Relaxed structures: Ga2SeS

A uniaxial stress strained Ga2SeS along [1-100]. Positive strain is tensile. The atoms and the rest of the lattice relaxed, so that the only stress is the imposed one.

Ga2SeS (R3m), relaxed in r2SCAN+D3(BJ) (our DFT code):
{"group": "R3m", "cell": {"a": 3.669, "c": 47.368}, "sites": [["Ga", "3a", 0, 0, 0.0259], ["Ga", "3a", 0, 0, 0.4744], ["Ga", "3a", 0, 0, 0.5256], ["Ga", "3a", 0, 0, 0.9744], ["S", "3a", 0, 0, 0.2861], ["S", "3a", 0, 0, 0.3809], ["Se", "3a", 0, 0, 0.7825], ["Se", "3a", 0, 0, 0.8841]]}

Ga2SeS (R3m), relaxed in rVV10 (our DFT code):
{"group": "R3m", "cell": {"a": 3.752, "c": 47.183}, "sites": [["Ga", "3a", 0, 0, 0.0261], ["Ga", "3a", 0, 0, 0.4738], ["Ga", "3a", 0, 0, 0.5262], ["Ga", "3a", 0, 0, 0.9735], ["S", "3a", 0, 0, 0.6181], ["S", "3a", 0, 0, 0.7148], ["Se", "3a", 0, 0, 0.1147], ["Se", "3a", 0, 0, 0.2187]]}

Ga2SeS (R3m), relaxed in HSE06+D3(BJ) (our DFT code):
{"group": "R3m", "cell": {"a": 3.645, "c": 46.268}, "sites": [["Ga", "3a", 0, 0, 0.0265], ["Ga", "3a", 0, 0, 0.4738], ["Ga", "3a", 0, 0, 0.5262], ["Ga", "3a", 0, 0, 0.9738], ["S", "3a", 0, 0, 0.2849], ["S", "3a", 0, 0, 0.382], ["Se", "3a", 0, 0, 0.7813], ["Se", "3a", 0, 0, 0.8854]]}

Ga2SeS (R3m), relaxed in LDA (CP2K):
{"group": "R3m", "cell": {"a": 3.637, "c": 46.332}, "sites": [["Ga", "3a", 0, 0, 0.0263], ["Ga", "3a", 0, 0, 0.474], ["Ga", "3a", 0, 0, 0.5259], ["Ga", "3a", 0, 0, 0.9742], ["S", "3a", 0, 0, 0.2851], ["S", "3a", 0, 0, 0.382], ["Se", "3a", 0, 0, 0.7813], ["Se", "3a", 0, 0, 0.8852]]}

Ga2SeS (R3m), -1% uniaxial strain along [1-100], relaxed in r2SCAN+D3(BJ) (our DFT code):
{"group": "Cm", "cell": {"a": 6.291, "b": 3.678, "c": 15.954, "beta": 97.34}, "sites": [["Ga", "2a", 0.0241, 0.5, 0.5766], ["Ga", "2a", 0.0246, 0, 0.0775], ["Ga", "2a", 0.4744, 0, 0.4233], ["Ga", "2a", 0.4746, 0.5, 0.9235], ["S", "2a", 0.288, 0, 0.8583], ["S", "2a", 0.3802, 0, 0.1427], ["Se", "2a", 0.2846, 0.5, 0.3475], ["Se", "2a", 0.3834, 0.5, 0.6524]]}

Ga2SeS (R3m), -1% uniaxial strain along [1-100], relaxed in rVV10 (our DFT code):
{"group": "Cm", "cell": {"a": 6.434, "b": 3.762, "c": 15.901, "beta": 97.53}, "sites": [["Ga", "2a", 0.0247, 0.5, 0.5783], ["Ga", "2a", 0.0253, 0, 0.0794], ["Ga", "2a", 0.4738, 0, 0.4215], ["Ga", "2a", 0.4742, 0.5, 0.9219], ["S", "2a", 0.287, 0, 0.8554], ["S", "2a", 0.3811, 0, 0.1458], ["Se", "2a", 0.2833, 0.5, 0.3438], ["Se", "2a", 0.3846, 0.5, 0.6559]]}

Ga2SeS (R3m), -1% uniaxial strain along [1-100], relaxed in HSE06+D3(BJ) (our DFT code):
{"group": "Cm", "cell": {"a": 6.25, "b": 3.654, "c": 15.586, "beta": 97.46}, "sites": [["Ga", "2a", 0.0245, 0.5, 0.5785], ["Ga", "2a", 0.0253, 0, 0.0794], ["Ga", "2a", 0.4737, 0, 0.4216], ["Ga", "2a", 0.4741, 0.5, 0.9216], ["S", "2a", 0.287, 0, 0.8547], ["S", "2a", 0.3815, 0, 0.1462], ["Se", "2a", 0.2833, 0.5, 0.3437], ["Se", "2a", 0.3846, 0.5, 0.6563]]}

Ga2SeS (R3m), -1% uniaxial strain along [1-100], relaxed in LDA (CP2K):
{"group": "Cm", "cell": {"a": 6.237, "b": 3.647, "c": 15.616, "beta": 97.38}, "sites": [["Ga", "2a", 0.024, 0.5, 0.5775], ["Ga", "2a", 0.0249, 0, 0.0786], ["Ga", "2a", 0.474, 0, 0.4223], ["Ga", "2a", 0.4747, 0.5, 0.9227], ["S", "2a", 0.2876, 0, 0.8553], ["S", "2a", 0.3811, 0, 0.146], ["Se", "2a", 0.2837, 0.5, 0.344], ["Se", "2a", 0.384, 0.5, 0.6556]]}

Ga2SeS (R3m), -0.5% uniaxial strain along [1-100], relaxed in r2SCAN+D3(BJ) (our DFT code):
{"group": "Cm", "cell": {"a": 6.322, "b": 3.673, "c": 15.944, "beta": 97.5}, "sites": [["Ga", "2a", 0.0249, 0.5, 0.5767], ["Ga", "2a", 0.0253, 0, 0.0776], ["Ga", "2a", 0.4744, 0, 0.4233], ["Ga", "2a", 0.4745, 0.5, 0.9234], ["S", "2a", 0.287, 0, 0.8583], ["S", "2a", 0.3806, 0, 0.1427], ["Se", "2a", 0.2835, 0.5, 0.3476], ["Se", "2a", 0.3838, 0.5, 0.6524]]}

Ga2SeS (R3m), -0.5% uniaxial strain along [1-100], relaxed in rVV10 (our DFT code):
{"group": "Cm", "cell": {"a": 6.466, "b": 3.757, "c": 15.889, "beta": 97.69}, "sites": [["Ga", "2a", 0.0254, 0.5, 0.5784], ["Ga", "2a", 0.0259, 0, 0.0795], ["Ga", "2a", 0.4738, 0, 0.4214], ["Ga", "2a", 0.474, 0.5, 0.9218], ["S", "2a", 0.2861, 0, 0.8555], ["S", "2a", 0.3815, 0, 0.1457], ["Se", "2a", 0.2823, 0.5, 0.3438], ["Se", "2a", 0.3849, 0.5, 0.6559]]}

Ga2SeS (R3m), -0.5% uniaxial strain along [1-100], relaxed in HSE06+D3(BJ) (our DFT code):
{"group": "Cm", "cell": {"a": 6.281, "b": 3.649, "c": 15.572, "beta": 97.62}, "sites": [["Ga", "2a", 0.0254, 0.5, 0.5786], ["Ga", "2a", 0.0259, 0, 0.0795], ["Ga", "2a", 0.4737, 0, 0.4215], ["Ga", "2a", 0.474, 0.5, 0.9215], ["S", "2a", 0.286, 0, 0.8548], ["S", "2a", 0.3818, 0, 0.1461], ["Se", "2a", 0.2822, 0.5, 0.3438], ["Se", "2a", 0.385, 0.5, 0.6563]]}

Ga2SeS (R3m), -0.5% uniaxial strain along [1-100], relaxed in LDA (CP2K):
{"group": "Cm", "cell": {"a": 6.269, "b": 3.642, "c": 15.602, "beta": 97.56}, "sites": [["Ga", "2a", 0.0249, 0.5, 0.5776], ["Ga", "2a", 0.0256, 0, 0.0788], ["Ga", "2a", 0.474, 0, 0.4221], ["Ga", "2a", 0.4745, 0.5, 0.9226], ["S", "2a", 0.2864, 0, 0.8553], ["S", "2a", 0.3816, 0, 0.146], ["Se", "2a", 0.2825, 0.5, 0.3439], ["Se", "2a", 0.3846, 0.5, 0.6556]]}

Ga2SeS (R3m), +0.5% uniaxial strain along [1-100], relaxed in r2SCAN+D3(BJ) (our DFT code):
{"group": "Cm", "cell": {"a": 6.386, "b": 3.664, "c": 15.919, "beta": 97.78}, "sites": [["Ga", "2a", 0.0264, 0.5, 0.5769], ["Ga", "2a", 0.0264, 0, 0.0778], ["Ga", "2a", 0.4743, 0.5, 0.9232], ["Ga", "2a", 0.4744, 0, 0.4231], ["S", "2a", 0.2852, 0, 0.8584], ["S", "2a", 0.3811, 0, 0.1426], ["Se", "2a", 0.2816, 0.5, 0.3476], ["Se", "2a", 0.3845, 0.5, 0.6523]]}

Ga2SeS (R3m), +0.5% uniaxial strain along [1-100], relaxed in rVV10 (our DFT code):
{"group": "Cm", "cell": {"a": 6.531, "b": 3.748, "c": 15.863, "beta": 97.99}, "sites": [["Ga", "2a", 0.0269, 0.5, 0.5787], ["Ga", "2a", 0.0271, 0, 0.0796], ["Ga", "2a", 0.4737, 0.5, 0.9216], ["Ga", "2a", 0.4738, 0, 0.4212], ["S", "2a", 0.2843, 0, 0.8555], ["S", "2a", 0.3822, 0, 0.1456], ["Se", "2a", 0.2803, 0.5, 0.3438], ["Se", "2a", 0.3857, 0.5, 0.6559]]}

Ga2SeS (R3m), +0.5% uniaxial strain along [1-100], relaxed in HSE06+D3(BJ) (our DFT code):
{"group": "Cm", "cell": {"a": 6.344, "b": 3.641, "c": 15.549, "beta": 97.92}, "sites": [["Ga", "2a", 0.027, 0.5, 0.5788], ["Ga", "2a", 0.0271, 0, 0.0796], ["Ga", "2a", 0.4737, 0.5, 0.9213], ["Ga", "2a", 0.4738, 0, 0.4213], ["S", "2a", 0.284, 0, 0.8549], ["S", "2a", 0.3823, 0, 0.146], ["Se", "2a", 0.2803, 0.5, 0.3439], ["Se", "2a", 0.3857, 0.5, 0.6562]]}

Ga2SeS (R3m), +0.5% uniaxial strain along [1-100], relaxed in LDA (CP2K):
{"group": "Cm", "cell": {"a": 6.332, "b": 3.633, "c": 15.569, "beta": 97.88}, "sites": [["Ga", "2a", 0.0264, 0.5, 0.5778], ["Ga", "2a", 0.0268, 0, 0.079], ["Ga", "2a", 0.474, 0, 0.4219], ["Ga", "2a", 0.4742, 0.5, 0.9224], ["S", "2a", 0.2844, 0, 0.8553], ["S", "2a", 0.3823, 0, 0.1461], ["Se", "2a", 0.2805, 0.5, 0.3439], ["Se", "2a", 0.3854, 0.5, 0.6557]]}

Ga2SeS (R3m), +1% uniaxial strain along [1-100], relaxed in r2SCAN+D3(BJ) (our DFT code) (doubtful):
{"group": "Cm", "cell": {"a": 6.418, "b": 3.66, "c": 15.905, "beta": 97.91}, "sites": [["Ga", "2a", 0.027, 0, 0.0779], ["Ga", "2a", 0.0271, 0.5, 0.577], ["Ga", "2a", 0.4742, 0.5, 0.9231], ["Ga", "2a", 0.4745, 0, 0.423], ["S", "2a", 0.2844, 0, 0.8585], ["S", "2a", 0.3814, 0, 0.1425], ["Se", "2a", 0.2808, 0.5, 0.3477], ["Se", "2a", 0.3847, 0.5, 0.6523]]}

Ga2SeS (R3m), +1% uniaxial strain along [1-100], relaxed in rVV10 (our DFT code):
{"group": "Cm", "cell": {"a": 6.564, "b": 3.743, "c": 15.85, "beta": 98.13}, "sites": [["Ga", "2a", 0.0276, 0.5, 0.5788], ["Ga", "2a", 0.0276, 0, 0.0797], ["Ga", "2a", 0.4736, 0.5, 0.9214], ["Ga", "2a", 0.4738, 0, 0.4211], ["S", "2a", 0.2835, 0, 0.8556], ["S", "2a", 0.3826, 0, 0.1456], ["Se", "2a", 0.2794, 0.5, 0.3439], ["Se", "2a", 0.386, 0.5, 0.6559]]}

Ga2SeS (R3m), +1% uniaxial strain along [1-100], relaxed in HSE06+D3(BJ) (our DFT code):
{"group": "Cm", "cell": {"a": 6.376, "b": 3.636, "c": 15.536, "beta": 98.05}, "sites": [["Ga", "2a", 0.0277, 0, 0.0797], ["Ga", "2a", 0.0278, 0.5, 0.5789], ["Ga", "2a", 0.4736, 0.5, 0.9212], ["Ga", "2a", 0.4739, 0, 0.4212], ["S", "2a", 0.2832, 0, 0.8549], ["S", "2a", 0.3825, 0, 0.1459], ["Se", "2a", 0.2794, 0.5, 0.3439], ["Se", "2a", 0.386, 0.5, 0.6562]]}

Ga2SeS (R3m), +1% uniaxial strain along [1-100], relaxed in LDA (CP2K):
{"group": "Cm", "cell": {"a": 6.363, "b": 3.629, "c": 15.55, "beta": 98.02}, "sites": [["Ga", "2a", 0.0271, 0.5, 0.5779], ["Ga", "2a", 0.0274, 0, 0.0791], ["Ga", "2a", 0.474, 0.5, 0.9223], ["Ga", "2a", 0.4741, 0, 0.4217], ["S", "2a", 0.2836, 0, 0.8553], ["S", "2a", 0.3826, 0, 0.1461], ["Se", "2a", 0.2796, 0.5, 0.3438], ["Se", "2a", 0.3857, 0.5, 0.6557]]}

Ga2SeS (R3m), +1% uniaxial strain along [1-100], other dimensions held, relaxed in r2SCAN+D3(BJ) (our DFT code):
{"group": "Cm", "cell": {"a": 6.418, "b": 3.669, "c": 15.933, "beta": 97.72}, "sites": [["Ga", "2a", 0.0252, 0.5, 0.5769], ["Ga", "2a", 0.0253, 0, 0.0767], ["Ga", "2a", 0.4736, 0.5, 0.9223], ["Ga", "2a", 0.4737, 0, 0.4231], ["S", "2a", 0.1196, 0.5, 0.8579], ["S", "2a", 0.2143, 0.5, 0.1412], ["Se", "2a", 0.1164, 0, 0.3481], ["Se", "2a", 0.2179, 0, 0.6519]]}

Ga2SeS (R3m), +1% uniaxial strain along [1-100], other dimensions held, relaxed in rVV10 (our DFT code):
{"group": "Cm", "cell": {"a": 6.564, "b": 3.752, "c": 15.879, "beta": 97.92}, "sites": [["Ga", "2a", 0.0259, 0.5, 0.5787], ["Ga", "2a", 0.0259, 0, 0.0784], ["Ga", "2a", 0.473, 0.5, 0.9204], ["Ga", "2a", 0.4731, 0, 0.4214], ["S", "2a", 0.1184, 0.5, 0.8548], ["S", "2a", 0.2152, 0.5, 0.1441], ["Se", "2a", 0.1151, 0, 0.3444], ["Se", "2a", 0.2193, 0, 0.6558]]}

Ga2SeS (R3m), +1% uniaxial strain along [1-100], other dimensions held, relaxed in HSE06+D3(BJ) (our DFT code):
{"group": "Cm", "cell": {"a": 6.376, "b": 3.645, "c": 15.569, "beta": 97.85}, "sites": [["Ga", "2a", 0.0257, 0.5, 0.5786], ["Ga", "2a", 0.026, 0, 0.0787], ["Ga", "2a", 0.4729, 0.5, 0.9204], ["Ga", "2a", 0.4731, 0, 0.4212], ["S", "2a", 0.1184, 0.5, 0.8545], ["S", "2a", 0.2155, 0.5, 0.1447], ["Se", "2a", 0.1151, 0, 0.3442], ["Se", "2a", 0.2192, 0, 0.6557]]}

Ga2SeS (R3m), +1% uniaxial strain along [1-100], other dimensions held, relaxed in LDA (CP2K):
{"group": "Cm", "cell": {"a": 6.363, "b": 3.637, "c": 15.588, "beta": 97.82}, "sites": [["Ga", "2a", 0.0255, 0, 0.0776], ["Ga", "2a", 0.0257, 0.5, 0.578], ["Ga", "2a", 0.4731, 0.5, 0.9211], ["Ga", "2a", 0.4732, 0, 0.4222], ["S", "2a", 0.1185, 0.5, 0.8545], ["S", "2a", 0.2154, 0.5, 0.1442], ["Se", "2a", 0.1152, 0, 0.3448], ["Se", "2a", 0.2194, 0, 0.6556]]}
